Computed properties of NdAlGe2 (P-3m1)

This crystal was modelled from LaAlSi2 (P-3m1) by replacing La by Nd, then replacing Si by Ge.

Structure relaxed by PBEsol in our DFT code. Relaxed separately: the hybrid HSE06 (our DFT code) and the machine-learned potential MACE-MPA-0.

Computing times, on virtual CPUs of a shared AMD EPYC server
Method | k-points | One run
PBEsol (our DFT code) | 11×11×4 | 37 s on 6 CPUs
r2SCAN (VASP) | 11×11×4 | not given
HSE12 (our DFT code) | 9×9×3 | 2.8 min on 16 CPUs
HSE06 (our DFT code) | 9×9×3 | 2.4 min on 16 CPUs
MACE-MPA-0 | n/a | under 1 s on 1 CPU
One run is the wall time to compute the 8-atom cell from scratch, at fixed geometry with those k-points, plus any analysis of its bands, orbitals and charges, which differs between methods.

PBEsol: Without U the 4f levels lie too near the Fermi level. HSE06: An open 4f shell can settle in one of several states, which need not be the lowest. HSE06 tends to make a metal's bands too wide and its moments too large, so a GGA is often nearer to measurement. The density of states is a broadened average over interpolated bands, and can be 20% or more from the value at the Fermi level itself. Bulk NdAlGe2 was computed with parallel spins. At its relaxed geometry under PBEsol, the lower of two antiparallel starts ends within 15 meV per magnetic atom, so the true order is left open.

The crystal is trigonal (P-3m1). Its primitive cell in fractional coordinates:
a, b, c = 4.223, 4.223, 11.111 Å; α, β, γ = 90°, 90°, 120°
Al 0.3333 0.6667 0.4151
Al 0.6667 0.3333 0.5849
Ge 0.3333 0.6667 0.0293
Ge 0.6667 0.3333 0.9707
Ge 0.3333 0.6667 0.6487
Ge 0.6667 0.3333 0.3513
Nd 0 0 0.188
Nd 0 0 0.812

Property | PBEsol | HSE06 | MACE-MPA-0
Formation energy (eV/atom) | −0.556 | n/a | −0.501
Spin moment per atom (μB) | 0.88 | 0.98 | n/a
Volume per atom (Å³) | 21.44 | 22.98 | 22.48
Bulk modulus (GPa) | n/a | n/a | 69
Density of states within 0.4 eV of E_F (states/eV per atom) | 1.62 | 0.55 | n/a

It has no band gap in PBEsol, and the states at the Fermi level are mainly Nd f. It has none in HSE12 or HSE06 either.

At 0 K, MACE-MPA-0 finds no imaginary vibration in a supercell of 32 atoms.